Relaxed structures: Au3Ag

In Au3Ag, every Au atom was replaced by Ni, Cu, Pt or Hg. Each began in the structure of Au3Ag, and the atoms and the lattice relaxed within its symmetry.

Au3Ag (Pmm2), relaxed in r2SCAN (our DFT code):
{"group": "Pmm2", "cell": {"a": 2.876, "b": 4.83, "c": 5.04}, "sites": [["Ag", "1a", 0, 0, 0.0026], ["Au", "1b", 0, 0.5, 0.3294], ["Au", "1c", 0.5, 0, 0.5028], ["Au", "1d", 0.5, 0.5, 0.8315]]}

Au3Ag (Pmm2), relaxed in PBEsol (our DFT code):
{"group": "Pmm2", "cell": {"a": 2.855, "b": 4.772, "c": 4.968}, "sites": [["Ag", "1a", 0, 0, 0.0016], ["Au", "1b", 0, 0.5, 0.3307], ["Au", "1c", 0.5, 0, 0.5019], ["Au", "1d", 0.5, 0.5, 0.8321]]}

Au3Ag (Pmm2), relaxed in HSE06 (our DFT code):
{"group": "Pmm2", "cell": {"a": 2.887, "b": 4.828, "c": 5.046}, "sites": [["Ag", "1a", 0, 0, 0.0016], ["Au", "1b", 0, 0.5, 0.3315], ["Au", "1c", 0.5, 0, 0.5017], ["Au", "1d", 0.5, 0.5, 0.8315]]}

Au3Ag (Pmm2), relaxed in HISS (our DFT code):
{"group": "Pmm2", "cell": {"a": 2.886, "b": 4.821, "c": 5.044}, "sites": [["Ag", "1a", 0, 0, 0.0019], ["Au", "1b", 0, 0.5, 0.3312], ["Au", "1c", 0.5, 0, 0.502], ["Au", "1d", 0.5, 0.5, 0.8312]]}

Au3Ag (Pmm2), relaxed in WC (SIESTA):
{"group": "Pmm2", "cell": {"a": 2.894, "b": 4.788, "c": 4.995}, "sites": [["Ag", "1a", 0, 0, 0.9998], ["Au", "1b", 0, 0.5, 0.3326], ["Au", "1c", 0.5, 0, 0.5002], ["Au", "1d", 0.5, 0.5, 0.8338]]}

Ni3Ag (Pmm2), spin-polarized, relaxed in HSE06 (our DFT code) (doubtful):
{"group": "Pmm2", "cell": {"a": 2.623, "b": 4.359, "c": 4.669}, "sites": [["Ag", "1a", 0, 0, 0.005], ["Ni", "1b", 0, 0.5, 0.3414], ["Ni", "1c", 0.5, 0, 0.5014], ["Ni", "1d", 0.5, 0.5, 0.8185]]}

Ni3Ag (Pmm2), spin-polarized, relaxed in WC (SIESTA):
{"group": "Pmm2", "cell": {"a": 2.595, "b": 4.168, "c": 4.502}, "sites": [["Ag", "1a", 0, 0, 0.0045], ["Ni", "1b", 0, 0.5, 0.3501], ["Ni", "1c", 0.5, 0, 0.5024], ["Ni", "1d", 0.5, 0.5, 0.8093]]}

Cu3Ag (Pmm2), relaxed in PBEsol (our DFT code):
{"group": "Pmm2", "cell": {"a": 2.665, "b": 4.247, "c": 4.519}, "sites": [["Ag", "1a", 0, 0, 0], ["Cu", "1b", 0, 0.5, 0.3469], ["Cu", "1c", 0.5, 0, 0.4985], ["Cu", "1d", 0.5, 0.5, 0.8209]]}

Cu3Ag (Pmm2), relaxed in HSE06 (our DFT code):
{"group": "Pmm2", "cell": {"a": 2.689, "b": 4.346, "c": 4.647}, "sites": [["Ag", "1a", 0, 0, 0.0017], ["Cu", "1b", 0, 0.5, 0.3453], ["Cu", "1c", 0.5, 0, 0.5003], ["Cu", "1d", 0.5, 0.5, 0.8191]]}

Cu3Ag (Pmm2), relaxed in HISS (our DFT code):
{"group": "Pmm2", "cell": {"a": 2.688, "b": 4.346, "c": 4.647}, "sites": [["Ag", "1a", 0, 0, 0.0017], ["Cu", "1b", 0, 0.5, 0.345], ["Cu", "1c", 0.5, 0, 0.5004], ["Cu", "1d", 0.5, 0.5, 0.8191]]}

Cu3Ag (Pmm2), relaxed in WC (SIESTA):
{"group": "Pmm2", "cell": {"a": 2.673, "b": 4.261, "c": 4.522}, "sites": [["Ag", "1a", 0, 0, 0.9993], ["Cu", "1b", 0, 0.5, 0.3478], ["Cu", "1c", 0.5, 0, 0.4979], ["Cu", "1d", 0.5, 0.5, 0.8213]]}

Pt3Ag (Pmm2), relaxed in r2SCAN (our DFT code):
{"group": "Pmm2", "cell": {"a": 2.748, "b": 4.709, "c": 4.858}, "sites": [["Ag", "1a", 0, 0, 0.9999], ["Pt", "1b", 0, 0.5, 0.3401], ["Pt", "1c", 0.5, 0, 0.4966], ["Pt", "1d", 0.5, 0.5, 0.8297]]}

Pt3Ag (Pmm2), relaxed in PBEsol (our DFT code):
{"group": "Pmm2", "cell": {"a": 2.736, "b": 4.661, "c": 4.824}, "sites": [["Ag", "1a", 0, 0, 0.0014], ["Pt", "1b", 0, 0.5, 0.3375], ["Pt", "1c", 0.5, 0, 0.499], ["Pt", "1d", 0.5, 0.5, 0.8284]]}

Pt3Ag (Pmm2), relaxed in HSE06 (our DFT code):
{"group": "Pmm2", "cell": {"a": 2.748, "b": 4.718, "c": 4.826}, "sites": [["Ag", "1a", 0, 0, 0.9974], ["Pt", "1b", 0, 0.5, 0.3432], ["Pt", "1c", 0.5, 0, 0.4936], ["Pt", "1d", 0.5, 0.5, 0.8322]]}

Pt3Ag (Pmm2), relaxed in HISS (our DFT code):
{"group": "Pmm2", "cell": {"a": 2.732, "b": 4.724, "c": 4.82}, "sites": [["Ag", "1a", 0, 0, 0.0083], ["Pt", "1b", 0, 0.5, 0.3315], ["Pt", "1c", 0.5, 0, 0.5067], ["Pt", "1d", 0.5, 0.5, 0.8199]]}

Pt3Ag (Pmm2), relaxed in WC (SIESTA):
{"group": "Pmm2", "cell": {"a": 2.747, "b": 4.669, "c": 4.849}, "sites": [["Ag", "1a", 0, 0, 0.0032], ["Pt", "1b", 0, 0.5, 0.3357], ["Pt", "1c", 0.5, 0, 0.5013], ["Pt", "1d", 0.5, 0.5, 0.8261]]}

Hg3Ag (Pmm2), unstable to distortion according to a learned potential, relaxed in PBEsol (our DFT code):
{"group": "Pmm2", "cell": {"a": 3.132, "b": 5.079, "c": 5.174}, "sites": [["Ag", "1a", 0, 0, 0.0048], ["Hg", "1b", 0, 0.5, 0.3219], ["Hg", "1c", 0.5, 0, 0.5053], ["Hg", "1d", 0.5, 0.5, 0.8344]]}

Hg3Ag (Pmm2), unstable to distortion according to a learned potential, relaxed in HSE06 (our DFT code):
{"group": "Pmm2", "cell": {"a": 3.295, "b": 5.167, "c": 5.2}, "sites": [["Ag", "1a", 0, 0, 0.0104], ["Hg", "1b", 0, 0.5, 0.3174], ["Hg", "1c", 0.5, 0, 0.5087], ["Hg", "1d", 0.5, 0.5, 0.8298]]}

Hg3Ag (Pmm2), unstable to distortion according to a learned potential, relaxed in WC (SIESTA) (doubtful: it relaxed to a cell whose proportions differ from the given one's by over 8%):
{"group": "Pmm2", "cell": {"a": 2.995, "b": 4.915, "c": 5.153}, "sites": [["Ag", "1a", 0, 0, 0.9994], ["Hg", "1b", 0, 0.5, 0.3289], ["Hg", "1c", 0.5, 0, 0.5012], ["Hg", "1d", 0.5, 0.5, 0.8368]]}

Hg3Ag (Pmm2), held on the lattice of Au3Ag, relaxed in r2SCAN (our DFT code):
{"group": "Pmm2", "cell": {"a": 2.878, "b": 4.828, "c": 5.038}, "sites": [["Ag", "1a", 0, 0, 0.0015], ["Hg", "1b", 0, 0.5, 0.325], ["Hg", "1c", 0.5, 0, 0.5039], ["Hg", "1d", 0.5, 0.5, 0.8358]]}

Hg3Ag (Pmm2), held on the lattice of Au3Ag, relaxed in PBEsol (our DFT code):
{"group": "Pmm2", "cell": {"a": 2.856, "b": 4.771, "c": 4.966}, "sites": [["Ag", "1a", 0, 0, 0.0009], ["Hg", "1b", 0, 0.5, 0.3262], ["Hg", "1c", 0.5, 0, 0.5029], ["Hg", "1d", 0.5, 0.5, 0.8363]]}

Hg3Ag (Pmm2), held on the lattice of Au3Ag, relaxed in HSE06 (our DFT code):
{"group": "Pmm2", "cell": {"a": 2.888, "b": 4.826, "c": 5.044}, "sites": [["Ag", "1a", 0, 0, 0.0017], ["Hg", "1b", 0, 0.5, 0.3249], ["Hg", "1c", 0.5, 0, 0.5041], ["Hg", "1d", 0.5, 0.5, 0.8355]]}

Hg3Ag (Pmm2), held on the lattice of Au3Ag, relaxed in HISS (our DFT code):
{"group": "Pmm2", "cell": {"a": 2.886, "b": 4.821, "c": 5.044}, "sites": [["Ag", "1a", 0, 0, 0.0017], ["Hg", "1b", 0, 0.5, 0.3249], ["Hg", "1c", 0.5, 0, 0.5042], ["Hg", "1d", 0.5, 0.5, 0.8355]]}

Hg3Ag (Pmm2), held on the lattice of Au3Ag, relaxed in WC (SIESTA):
{"group": "Pmm2", "cell": {"a": 2.893, "b": 4.788, "c": 4.995}, "sites": [["Ag", "1a", 0, 0, 0.9993], ["Hg", "1b", 0, 0.5, 0.3297], ["Hg", "1c", 0.5, 0, 0.5008], ["Hg", "1d", 0.5, 0.5, 0.8365]]}
